Relaxed structures: Y

Films of Y with (10-11) faces were cut to different thicknesses. Each has the bulk's composition, and bare surfaces. The in-plane lattice was held at the bulk's, and all atoms relaxed.

Y (P63/mmc), relaxed in vdW-DF-C09 (SIESTA):
{"group": "P6_3/mmc", "cell": {"a": 3.579, "c": 5.596}, "sites": [["Y", "2c", "1/3", "2/3", 0.25]]}

The (10-11) surface of Y (P63/mmc), 5.4 Å film, relaxed in PBEsol (VASP):
4
Lattice="3.5931 0 0 -1.7966 6.3998 0 0 0 16.1723" pbc="T T F"
Y 1.797 6.214 6.618
Y 0 3.287 7.062
Y 1.797 1.252 9.11
Y 1.797 4.725 9.554

The (10-11) surface of Y (P63/mmc), 5.4 Å film, relaxed in vdW-DF-C09 (SIESTA):
4
Lattice="3.5795 0 0 -1.7897 6.3963 0 0 0 16.1723" pbc="T T F"
Y 1.79 6.219 6.627
Y 0 3.286 7.047
Y 1.79 1.251 9.126
Y 1.79 4.714 9.546

The (10-11) surface of Y (P63/mmc), 8.2 Å film, relaxed in PBEsol (VASP):
6
Lattice="3.5931 0 0 -1.7966 6.3998 0 0 0 18.8915" pbc="T T F"
Y 1.797 6.188 6.633
Y 0 3.298 7.08
Y 1.797 1.299 9.2
Y 1.797 4.753 9.691
Y 0 2.754 11.811
Y 0 6.264 12.259

The (10-11) surface of Y (P63/mmc), 8.2 Å film, relaxed in vdW-DF-C09 (SIESTA):
6
Lattice="3.5795 0 0 -1.7897 6.3963 0 0 0 18.8915" pbc="T T F"
Y 1.79 6.194 6.64
Y 0 3.296 7.062
Y 1.79 1.304 9.207
Y 1.79 4.745 9.684
Y 0 2.753 11.829
Y 0 6.251 12.252

The (10-11) surface of Y (P63/mmc), 10.9 Å film, relaxed in PBEsol (VASP):
8
Lattice="3.5931 0 0 -1.7966 6.3998 0 0 0 21.6106" pbc="T T F"
Y 1.797 6.189 6.651
Y 0 3.285 7.048
Y 1.797 1.313 9.182
Y 1.797 4.77 9.677
Y 0 2.795 11.933
Y 0 6.253 12.428
Y 1.797 4.281 14.562
Y 0 1.376 14.96

The (10-11) surface of Y (P63/mmc), 10.9 Å film, relaxed in vdW-DF-C09 (SIESTA):
8
Lattice="3.5795 0 0 -1.7897 6.3963 0 0 0 21.6106" pbc="T T F"
Y 1.79 6.198 6.667
Y 0 3.29 7.044
Y 1.79 1.319 9.194
Y 1.79 4.768 9.68
Y 0 2.793 11.931
Y 0 6.242 12.416
Y 1.79 4.271 14.567
Y 0 1.363 14.943

The (10-11) surface of Y (P63/mmc), 13.6 Å film, relaxed in PBEsol (VASP):
10
Lattice="3.5931 0 0 -1.7966 6.3998 0 0 0 24.3298" pbc="T T F"
Y 1.797 6.19 6.642
Y 0 3.286 7.053
Y 1.797 1.315 9.202
Y 1.797 4.749 9.675
Y 0 2.798 11.926
Y 0 6.28 12.404
Y 1.797 4.329 14.654
Y 0 1.363 15.128
Y 0 5.792 17.277
Y 1.797 2.888 17.688

The (10-11) surface of Y (P63/mmc), 13.6 Å film, relaxed in vdW-DF-C09 (SIESTA):
10
Lattice="3.5795 0 0 -1.7897 6.3963 0 0 0 24.3298" pbc="T T F"
Y 1.79 6.206 6.662
Y 0 3.295 7.055
Y 1.79 1.324 9.217
Y 1.79 4.756 9.682
Y 0 2.798 11.928
Y 0 6.275 12.402
Y 1.79 4.318 14.648
Y 0 1.353 15.113
Y 0 5.778 17.275
Y 1.79 2.868 17.668
